Relaxed structures: W2CrSe4Te2

In W2CrSe4Te2, one Se atom in 16 (site 1 of 4) was replaced by N, As or Bi. All runs used one cell of 36 atoms, in which the atoms and the lattice relaxed.

W2CrSe4Te2 (P3m1), not the ground state, relaxed in rVV10 (doubtful):
{"group": "P3m1", "cell": {"a": 3.401, "c": 20.728}, "sites": [["Cr", "1a", 0, 0, 0.9993], ["Se", "1a", 0, 0, 0.2477], ["Se", "1a", 0, 0, 0.4097], ["Se", "1b", "1/3", "2/3", 0.5636], ["Se", "1b", "1/3", "2/3", 0.7256], ["Te", "1b", "1/3", "2/3", 0.0841], ["Te", "1b", "1/3", "2/3", 0.9144], ["W", "1a", 0, 0, 0.6446], ["W", "1b", "1/3", "2/3", 0.3287]]}

N substituting for Se (site 1 of 4) in W2CrSe4Te2 (P3m1), 1 in 16, spin-polarized, relaxed in r2SCAN+rVV10 (doubtful):
{"group": "P3m1", "cell": {"a": 6.717, "c": 20.92}, "sites": [["Cr", "1b", "1/3", "2/3", 0.9999], ["Cr", "3d", 0.3428, 0.1714, 0.9996], ["N", "1b", "1/3", "2/3", 0.3786], ["Se", "1a", 0, 0, 0.5632], ["Se", "1a", 0, 0, 0.7205], ["Se", "1b", "1/3", "2/3", 0.2456], ["Se", "3d", 0.0009, 0.5005, 0.5633], ["Se", "3d", 0.3362, 0.1681, 0.4124], ["Se", "3d", 0.3364, 0.1682, 0.2579], ["Se", "3d", 0.5002, 0.0004, 0.7205], ["Te", "1a", 0, 0, 0.0865], ["Te", "1a", 0, 0, 0.9129], ["Te", "3d", 0.0017, 0.5009, 0.0895], ["Te", "3d", 0.0026, 0.5013, 0.9094], ["W", "1a", 0, 0, 0.3353], ["W", "1b", "1/3", "2/3", 0.6422], ["W", "3d", 0.0275, 0.5137, 0.3343], ["W", "3d", 0.3334, 0.1667, 0.6418]]}

N substituting for Se (site 1 of 4) in W2CrSe4Te2 (P3m1), 1 in 16, spin-polarized, relaxed in rVV10 (doubtful):
{"group": "P3m1", "cell": {"a": 6.776, "c": 20.744}, "sites": [["Cr", "1b", "1/3", "2/3", 0.9996], ["Cr", "3d", 0.3375, 0.1688, 0.9994], ["N", "1b", "1/3", "2/3", 0.3773], ["Se", "1a", 0, 0, 0.5631], ["Se", "1a", 0, 0, 0.7253], ["Se", "1b", "1/3", "2/3", 0.2408], ["Se", "3d", 0.0012, 0.5006, 0.5631], ["Se", "3d", 0.3362, 0.1681, 0.4128], ["Se", "3d", 0.3365, 0.1682, 0.2534], ["Se", "3d", 0.5002, 0.0004, 0.7254], ["Te", "1a", 0, 0, 0.084], ["Te", "1a", 0, 0, 0.9152], ["Te", "3d", 0.5003, 0.0006, 0.9133], ["Te", "3d", 0.5008, 0.0015, 0.0855], ["W", "1a", 0, 0, 0.3332], ["W", "1b", "1/3", "2/3", 0.6446], ["W", "3d", 0.0267, 0.5134, 0.3323], ["W", "3d", 0.3335, 0.1668, 0.6442]]}

As substituting for Se (site 1 of 4) in W2CrSe4Te2 (P3m1), 1 in 16, spin-polarized, relaxed in r2SCAN+rVV10 (doubtful):
{"group": "P3m1", "cell": {"a": 6.765, "c": 20.744}, "sites": [["As", "1b", "1/3", "2/3", 0.4107], ["Cr", "1b", "1/3", "2/3", 0.0005], ["Cr", "3d", 0.3452, 0.1726, 0.0005], ["Se", "1a", 0, 0, 0.5612], ["Se", "1a", 0, 0, 0.7188], ["Se", "1b", "1/3", "2/3", 0.2534], ["Se", "3d", 0.001, 0.5005, 0.5611], ["Se", "3d", 0.3311, 0.1655, 0.2538], ["Se", "3d", 0.3342, 0.1671, 0.4107], ["Se", "3d", 0.5001, 0.0003, 0.7189], ["Te", "1a", 0, 0, 0.0868], ["Te", "1a", 0, 0, 0.9136], ["Te", "3d", 0.0029, 0.5015, 0.091], ["Te", "3d", 0.0031, 0.5016, 0.9094], ["W", "1a", 0, 0, 0.3329], ["W", "1b", "1/3", "2/3", 0.6401], ["W", "3d", 0.0016, 0.5008, 0.3325], ["W", "3d", 0.3336, 0.1668, 0.6399]]}

As substituting for Se (site 1 of 4) in W2CrSe4Te2 (P3m1), 1 in 16, spin-polarized, relaxed in rVV10 (doubtful):
{"group": "P3m1", "cell": {"a": 6.827, "c": 20.598}, "sites": [["As", "1b", "1/3", "2/3", 0.4108], ["Cr", "1b", "1/3", "2/3", 0.9997], ["Cr", "3d", 0.3384, 0.1692, 0.9997], ["Se", "1a", 0, 0, 0.5617], ["Se", "1a", 0, 0, 0.724], ["Se", "1b", "1/3", "2/3", 0.2487], ["Se", "3d", 0.0012, 0.5006, 0.5615], ["Se", "3d", 0.3311, 0.1656, 0.2492], ["Se", "3d", 0.3341, 0.167, 0.4108], ["Se", "3d", 0.5001, 0.0003, 0.7241], ["Te", "1a", 0, 0, 0.084], ["Te", "1a", 0, 0, 0.9155], ["Te", "3d", 0.5004, 0.0008, 0.9133], ["Te", "3d", 0.5005, 0.001, 0.0861], ["W", "1a", 0, 0, 0.3306], ["W", "1b", "1/3", "2/3", 0.6429], ["W", "3d", 0.0017, 0.5009, 0.3303], ["W", "3d", 0.3336, 0.1668, 0.6427]]}

Bi substituting for Se (site 1 of 4) in W2CrSe4Te2 (P3m1), 1 in 16, spin-polarized, relaxed in r2SCAN+rVV10 (doubtful):
{"group": "P3m1", "cell": {"a": 6.771, "c": 21.058}, "sites": [["Bi", "1b", "1/3", "2/3", 0.4238], ["Cr", "1b", "1/3", "2/3", 0.9999], ["Cr", "3d", 0.3453, 0.1727, 0.9999], ["Se", "1a", 0, 0, 0.5671], ["Se", "1a", 0, 0, 0.723], ["Se", "1b", "1/3", "2/3", 0.25], ["Se", "3d", 0.0005, 0.5002, 0.7227], ["Se", "3d", 0.3317, 0.1658, 0.2484], ["Se", "3d", 0.3331, 0.1666, 0.4035], ["Se", "3d", 0.5007, 0.0014, 0.5675], ["Te", "1a", 0, 0, 0.085], ["Te", "1a", 0, 0, 0.9144], ["Te", "3d", 0.003, 0.5015, 0.9103], ["Te", "3d", 0.003, 0.5015, 0.0891], ["W", "1a", 0, 0, 0.3264], ["W", "1b", "1/3", "2/3", 0.6448], ["W", "3d", 0.3328, 0.1664, 0.6452], ["W", "3d", 0.5005, 0.0009, 0.3258]]}

Bi substituting for Se (site 1 of 4) in W2CrSe4Te2 (P3m1), 1 in 16, spin-polarized, relaxed in rVV10 (doubtful):
{"group": "P3m1", "cell": {"a": 6.829, "c": 20.937}, "sites": [["Bi", "1b", "1/3", "2/3", 0.4256], ["Cr", "1b", "1/3", "2/3", 0.9991], ["Cr", "3d", 0.3371, 0.1685, 0.9991], ["Se", "1a", 0, 0, 0.5678], ["Se", "1a", 0, 0, 0.7284], ["Se", "1b", "1/3", "2/3", 0.2442], ["Se", "3d", 0.0006, 0.5003, 0.7281], ["Se", "3d", 0.3324, 0.1662, 0.2436], ["Se", "3d", 0.333, 0.1665, 0.4033], ["Se", "3d", 0.5009, 0.0019, 0.5683], ["Te", "1a", 0, 0, 0.0822], ["Te", "1a", 0, 0, 0.9161], ["Te", "3d", 0.5005, 0.0009, 0.084], ["Te", "3d", 0.5005, 0.001, 0.9143], ["W", "1a", 0, 0, 0.3238], ["W", "1b", "1/3", "2/3", 0.6478], ["W", "3d", 0.0018, 0.5009, 0.3231], ["W", "3d", 0.3326, 0.1663, 0.6483]]}
